Relaxed structures: BaAg2SiSe4

In BaAg2SiSe4, a fraction x of the Se atoms was replaced by S. Every composition used one cell of 8 atoms with 4 of these sites, and the atoms and the lattice relaxed.

BaAg2SiSe4 (I-42m), relaxed in AM05 (Quantum ESPRESSO):
{"group": "I-42m", "cell": {"a": 7.006, "c": 8.387}, "sites": [["Ag", "4d", 0, 0.5, 0.25], ["Ba", "2a", 0, 0, 0], ["Se", "8i", 0.1894, 0.1894, 0.3448], ["Si", "2b", 0, 0, 0.5]]}

BaAg2SiSe4 (I-42m), relaxed in r2SCAN+D3(BJ) (VASP):
{"group": "I-42m", "cell": {"a": 7.066, "c": 8.222}, "sites": [["Ag", "4d", 0, 0.5, 0.25], ["Ba", "2a", 0, 0, 0], ["Se", "8i", 0.1886, 0.1886, 0.3459], ["Si", "2b", 0, 0, 0.5]]}

BaAg2SiSe4 (I-42m), relaxed in MS1 (VASP):
{"group": "I-42m", "cell": {"a": 7.063, "c": 8.551}, "sites": [["Ag", "4d", 0, 0.5, 0.25], ["Ba", "2a", 0, 0, 0], ["Se", "8i", 0.1872, 0.1872, 0.3467], ["Si", "2b", 0, 0, 0.5]]}

BaAg2SiSe4 (I-42m), relaxed in optB88-vdW (CP2K):
{"group": "I-42m", "cell": {"a": 7.2, "c": 8.356}, "sites": [["Ag", "4d", 0, 0.5, 0.25], ["Ba", "2a", 0, 0, 0], ["Se", "8i", 0.1874, 0.1874, 0.3442], ["Si", "2b", 0, 0, 0.5]]}

BaAg2SiSe3S (Cm), relaxed in PBEsol (our DFT code):
{"group": "Cm", "cell": {"a": 8.202, "b": 9.811, "c": 6.325, "beta": 129.74}, "sites": [["Ag", "4b", 0.4935, 0.2425, 0.5014], ["Ba", "2a", 0.0083, 0, 0.0117], ["S", "2a", 0.4699, 0, 0.6273], ["Se", "2a", 0.3451, 0.5, 0.3796], ["Se", "4b", 0.3451, 0.191, 0.9955], ["Si", "2a", 0.4996, 0, 0.9875]]}

BaAg2SiSe3S (Cm), relaxed in r2SCAN (our DFT code):
{"group": "Cm", "cell": {"a": 8.306, "b": 9.961, "c": 6.399, "beta": 129.63}, "sites": [["Ag", "4b", 0.4947, 0.2434, 0.5013], ["Ba", "2a", 0.0072, 0, 0.0116], ["S", "2a", 0.4707, 0, 0.6332], ["Se", "2a", 0.3394, 0.5, 0.3748], ["Se", "4b", 0.3469, 0.1881, 0.9951], ["Si", "2a", 0.4995, 0, 0.9877]]}

BaAg2SiSe3S (Cm), relaxed in r2SCAN+D3(BJ) (VASP):
{"group": "Cm", "cell": {"a": 8.171, "b": 9.923, "c": 6.341, "beta": 129.29}, "sites": [["Ag", "4b", 0.4934, 0.2434, 0.5003], ["Ba", "2a", 0.0077, 0, 0.0124], ["S", "2a", 0.4724, 0, 0.6326], ["Se", "2a", 0.3408, 0.5, 0.3778], ["Se", "4b", 0.3463, 0.1891, 0.9945], ["Si", "2a", 0.4997, 0, 0.9877]]}

BaAg2SiSe2S2 (Fmm2), unstable to distortion according to a learned potential, relaxed in PBEsol (our DFT code):
{"group": "Fmm2", "cell": {"a": 9.556, "b": 9.766, "c": 8.112}, "sites": [["Ag", "8b", 0.25, 0.25, 0.2642], ["Ba", "4a", 0, 0, 0.9977], ["S", "8d", 0.1856, 0, 0.3429], ["Se", "8c", 0, 0.1911, 0.6499], ["Si", "4a", 0, 0, 0.4882]]}

BaAg2SiSe2S2 (Fmm2), unstable to distortion according to a learned potential, relaxed in r2SCAN (our DFT code):
{"group": "Fmm2", "cell": {"a": 9.682, "b": 9.934, "c": 8.21}, "sites": [["Ag", "8b", 0.25, 0.25, 0.2616], ["Ba", "4a", 0, 0, 0.9994], ["S", "8d", 0.1829, 0, 0.3459], ["Se", "8c", 0, 0.1881, 0.6484], ["Si", "4a", 0, 0, 0.4888]]}

BaAg2SiSe2S2 (Fmm2), unstable to distortion according to a learned potential, relaxed in AM05 (Quantum ESPRESSO):
{"group": "Fmm2", "cell": {"a": 9.575, "b": 9.773, "c": 8.245}, "sites": [["Ag", "8b", 0.25, 0.25, 0.2621], ["Ba", "4a", 0, 0, 0.9982], ["S", "8d", 0.1848, 0, 0.3445], ["Se", "8c", 0, 0.1902, 0.65], ["Si", "4a", 0, 0, 0.4885]]}

BaAg2SiSe2S2 (Fmm2), unstable to distortion according to a learned potential, relaxed in r2SCAN+D3(BJ) (VASP):
{"group": "Fmm2", "cell": {"a": 9.633, "b": 9.893, "c": 8.085}, "sites": [["Ag", "8b", 0.25, 0.25, 0.2634], ["Ba", "4a", 0, 0, 0.9987], ["S", "8d", 0.1838, 0, 0.3448], ["Se", "8c", 0, 0.1891, 0.6483], ["Si", "4a", 0, 0, 0.4883]]}

BaAg2SiSe2S2 (Fmm2), unstable to distortion according to a learned potential, relaxed in MS1 (VASP):
{"group": "Fmm2", "cell": {"a": 9.648, "b": 9.945, "c": 8.363}, "sites": [["Ag", "8b", 0.25, 0.25, 0.2549], ["Ba", "4a", 0, 0, 0.0021], ["S", "8d", 0.1824, 0, 0.3487], ["Se", "8c", 0, 0.1869, 0.6503], ["Si", "4a", 0, 0, 0.4901]]}

BaAg2SiSe2S2 (Fmm2), unstable to distortion according to a learned potential, relaxed in optB88-vdW (CP2K):
{"group": "Fmm2", "cell": {"a": 9.79, "b": 10.07, "c": 8.218}, "sites": [["Ag", "8b", 0.25, 0.25, 0.265], ["Ba", "4a", 0, 0, 0.998], ["S", "8d", 0.1821, 0, 0.3432], ["Se", "8c", 0, 0.1882, 0.6489], ["Si", "4a", 0, 0, 0.4878]]}

BaAg2SiSeS3 (Cm), relaxed in r2SCAN+D3(BJ) (VASP):
{"group": "Cm", "cell": {"a": 8.037, "b": 9.558, "c": 6.256, "beta": 129.12}, "sites": [["Ag", "4b", 0.0062, 0.2565, 0.4992], ["Ba", "2a", 0.0073, 0, 0.0145], ["S", "2a", 0.4676, 0, 0.6324], ["S", "4b", 0.3447, 0.1845, 0.9936], ["Se", "2a", 0.3353, 0.5, 0.3801], ["Si", "2a", 0.488, 0, 0.9874]]}

BaAg2SiS4 (I-42m), relaxed in PBEsol (our DFT code):
{"group": "I-42m", "cell": {"a": 6.655, "c": 8.0}, "sites": [["Ag", "4d", 0, 0.5, 0.25], ["Ba", "2a", 0, 0, 0], ["S", "8i", 0.1866, 0.1866, 0.3488], ["Si", "2b", 0, 0, 0.5]]}

BaAg2SiS4 (I-42m), relaxed in r2SCAN (our DFT code):
{"group": "I-42m", "cell": {"a": 6.759, "c": 8.08}, "sites": [["Ag", "4d", 0, 0.5, 0.25], ["Ba", "2a", 0, 0, 0], ["S", "8i", 0.1838, 0.1838, 0.3509], ["Si", "2b", 0, 0, 0.5]]}

BaAg2SiS4 (I-42m), relaxed in AM05 (Quantum ESPRESSO):
{"group": "I-42m", "cell": {"a": 6.661, "c": 8.126}, "sites": [["Ag", "4d", 0, 0.5, 0.25], ["Ba", "2a", 0, 0, 0], ["S", "8i", 0.1859, 0.1859, 0.3497], ["Si", "2b", 0, 0, 0.5]]}

BaAg2SiS4 (I-42m), relaxed in r2SCAN+D3(BJ) (VASP):
{"group": "I-42m", "cell": {"a": 6.728, "c": 7.962}, "sites": [["Ag", "4d", 0, 0.5, 0.25], ["Ba", "2a", 0, 0, 0], ["S", "8i", 0.1846, 0.1846, 0.3504], ["Si", "2b", 0, 0, 0.5]]}

BaAg2SiS4 (I-42m), relaxed in MS1 (VASP):
{"group": "I-42m", "cell": {"a": 6.748, "c": 8.233}, "sites": [["Ag", "4d", 0, 0.5, 0.25], ["Ba", "2a", 0, 0, 0], ["S", "8i", 0.1831, 0.1831, 0.352], ["Si", "2b", 0, 0, 0.5]]}

BaAg2SiS4 (I-42m), relaxed in optB88-vdW (CP2K):
{"group": "I-42m", "cell": {"a": 6.836, "c": 8.083}, "sites": [["Ag", "4d", 0, 0.5, 0.25], ["Ba", "2a", 0, 0, 0], ["S", "8i", 0.183, 0.183, 0.3497], ["Si", "2b", 0, 0, 0.5]]}
